Relaxed structures: SrPd2AsP

One point defect at a time was put into SrPd2AsP: P vacancy; As-on-P antisite; Sr interstitial. The perfect cell has 25 atoms. Its lattice was held, and the atoms relaxed.

A neutral P vacancy in SrPd2AsP (I4mm), 25-atom cell, relaxed in r2SCAN (VASP):
{"group": "I4", "cell": {"a": 9.643, "c": 10.09}, "sites": [["As", "2a", 0, 0, 0.3929], ["As", "8c", 0.1019, 0.2996, 0.8775], ["P", "8c", 0.0908, 0.2936, 0.1164], ["Pd", "4b", 0, 0.5, 0.2296], ["Pd", "8c", 0.0975, 0.8094, 0.2375], ["Pd", "8c", 0.1193, 0.7572, 0.7673], ["Sr", "2a", 0, 0, 0.9854], ["Sr", "8c", 0.0931, 0.2884, 0.5102]]}

A neutral P vacancy in SrPd2AsP (I4mm), 25-atom cell, relaxed in PBEsol (VASP):
{"group": "I4", "cell": {"a": 9.553, "c": 10.011}, "sites": [["As", "2a", 0, 0, 0.3924], ["As", "8c", 0.1025, 0.3001, 0.8773], ["P", "8c", 0.0916, 0.2947, 0.1183], ["Pd", "4b", 0, 0.5, 0.2334], ["Pd", "8c", 0.0981, 0.8087, 0.2389], ["Pd", "8c", 0.1164, 0.7626, 0.7639], ["Sr", "2a", 0, 0, 0.988], ["Sr", "8c", 0.0941, 0.2902, 0.5083]]}

A neutral As-on-P antisite in SrPd2AsP (I4mm), 25-atom cell, relaxed in r2SCAN (VASP):
{"group": "I4", "cell": {"a": 9.643, "c": 10.09}, "sites": [["As", "2a", 0, 0, 0.3824], ["As", "2a", 0, 0, 0.6338], ["As", "8c", 0.1007, 0.2999, 0.8855], ["P", "8c", 0.0958, 0.2981, 0.1227], ["Pd", "4b", 0, 0.5, 0.2415], ["Pd", "8c", 0.1004, 0.8017, 0.24], ["Pd", "8c", 0.1074, 0.7826, 0.7512], ["Sr", "2a", 0, 0, 0.9952], ["Sr", "8c", 0.0981, 0.2976, 0.5021]]}

A neutral As-on-P antisite in SrPd2AsP (I4mm), 25-atom cell, relaxed in PBEsol (VASP):
{"group": "I4", "cell": {"a": 9.553, "c": 10.011}, "sites": [["As", "2a", 0, 0, 0.3813], ["As", "2a", 0, 0, 0.6344], ["As", "8c", 0.1008, 0.3003, 0.8843], ["P", "8c", 0.0958, 0.2985, 0.1238], ["Pd", "4b", 0, 0.5, 0.2422], ["Pd", "8c", 0.1009, 0.8016, 0.2405], ["Pd", "8c", 0.1066, 0.7847, 0.7507], ["Sr", "2a", 0, 0, 0.9957], ["Sr", "8c", 0.0984, 0.2979, 0.5017]]}

A neutral Sr interstitial in SrPd2AsP (I4mm), 25-atom cell, relaxed in r2SCAN (VASP):
26
Lattice="2.1563 -6.4688 5.0451 -2.1563 6.4688 5.0451 -6.4688 -2.1563 -5.0451" pbc="T T T"
Sr -6.409 -2.178 -4.871
Pd -4.322 -2.16 -2.584
Pd -6.476 0.01 -2.414
As -6.413 -2.156 -1.171
As -2.298 -2.267 -0.811
Sr -4.313 -4.313 0.103
Sr -4.372 0.022 0.174
P -2.352 -6.477 1.176
P -6.274 -2.148 1.176
P -6.469 2.156 1.393
P -2.169 -2.214 1.504
P -2.143 2.214 1.504
Pd -2.156 0 2.325
Pd -2.266 -4.396 2.452
Pd -6.459 0.004 2.461
Pd -4.305 -2.167 2.631
Pd 0.011 -2.19 2.655
Pd -4.323 2.19 2.655
As -4.368 0 3.874
As -4.313 -4.313 4.017
As 0.142 -4.202 4.234
Pd -2.156 0 4.989
Sr -2.149 -2.614 5.108
Sr -2.164 2.614 5.108
Pd 0.11 -2.073 7.498
Sr -2.156 0 7.722

A neutral Sr interstitial in SrPd2AsP (I4mm), 25-atom cell, relaxed in PBEsol (VASP):
26
Lattice="2.1361 -6.4084 5.0054 -2.1361 6.4084 5.0054 -6.4084 -2.1361 -5.0054" pbc="T T T"
Sr -6.347 -2.146 -4.846
Pd -4.276 -2.137 -2.557
Pd -6.429 0.028 -2.408
As -6.352 -2.116 -1.167
As -2.265 -2.279 -0.85
Sr -4.272 -4.272 0.114
Sr -4.333 0.01 0.159
P -2.328 -6.413 1.19
P -6.216 -2.132 1.19
P -6.408 2.136 1.389
P -2.146 -2.192 1.478
P -2.127 2.192 1.478
Pd -2.136 0 2.315
Pd -6.405 0.001 2.449
Pd -2.201 -4.343 2.477
Pd -4.252 -2.164 2.597
Pd 0.005 -2.132 2.619
Pd -4.277 2.132 2.619
As -4.329 -0.02 3.838
As -4.272 -4.272 3.968
As 0.129 -4.129 4.155
Pd -2.136 0 4.96
Sr -2.138 -2.586 5.085
Sr -2.135 2.586 5.085
Pd 0.065 -2.066 7.483
Sr -2.136 0 7.674
